Computed properties of CsLi2Sb (R-3m)

The starting structure is a calculated one from the Alexandria database (agm001958533).

How was it computed?
VASP relaxed the cell in HSE06, with PBE PAW potentials (Li_sv, Sb_GW, Cs_sv), a 520 eV cutoff, Gaussian smearing of 0.02 eV, 25% exact exchange screened at 0.2 1/Å, and energies, forces and stresses corrected to twice the k-points along each axis by r2SCAN's change. That geometry also served for RPA@r2SCAN (VASP). A copy was also relaxed with r2SCAN (VASP).

Computing times, on virtual CPUs of a shared Intel Xeon server
Method | k-points | One run
HSE06 (VASP) | 5×5×5 | 4.5 min on 4 CPUs
r2SCAN (VASP) | 8×8×8 | 2.8 min on 1 CPU
r2SCAN+D3(BJ) (VASP) | 8×8×8 | 5.6 min on 1 CPU
HSE12 (VASP) | 3×3×3 | 82 s on 1 CPU
RPA@r2SCAN (VASP) | n/a | 45 min on 16 CPUs
One run is the wall time to compute the 4-atom cell from scratch, at fixed geometry with those k-points, plus any analysis of its bands, orbitals and charges, which differs between methods. Semilocal runs correct the energies, forces and stresses of HSE06 (VASP) and HSE12 (VASP) for a coarse k-mesh, and a single run's time leaves them out. The RPA's time for a cell covers about twenty starts of its program, on the primitive cell and several k-meshes, which count as one run.

Spin-orbit coupling is left out of the properties listed below, though the crystal holds Sb. The RPA's numerical error is about 5 meV per atom in a crystal with a clear gap and 15 in one without, or at times three times that, so it doesn't resolve smaller differences.

Where are the atoms?
The crystal is trigonal (R-3m). Its primitive cell in extended XYZ format, in Å:
4
Lattice="4.8006 0 0 -2.4003 -4.1575 0 0 2.7717 -6.4718" pbc="T T T"
Li 2.4 -1.386 -2.965
Li 0 0 -3.506
Sb 2.4 1.386 -3.236
Cs 0 0 0

What does the calculation predict?
Method | Band gap (eV) | Formation energy (eV/atom) | Volume per atom (Å³) | Harmonic-mean electron mass (m_e)
HSE06 | 1.13 | −0.655 | 32.29 | n/a
r2SCAN | 0.92 | −0.713 | 32.53 | 0.274
RPA@r2SCAN | n/a | −0.703 | n/a | n/a

In HSE06 the gap is direct; the valence edge is mainly Sb p; the conduction edge is mainly Sb s and Cs s. All-electron LDA in the program FLEUR disagrees on the band gap, giving 0.41 eV. Local-orbital LDA in the program SIESTA disagrees on the band gap, giving 0.53 eV. mBEEF in the program VASP has no result, as its relaxation didn't settle in 14 steps.

What is known of its stability?
At 0 K, PBEsol in the program Quantum ESPRESSO finds no imaginary vibration at the zone centre.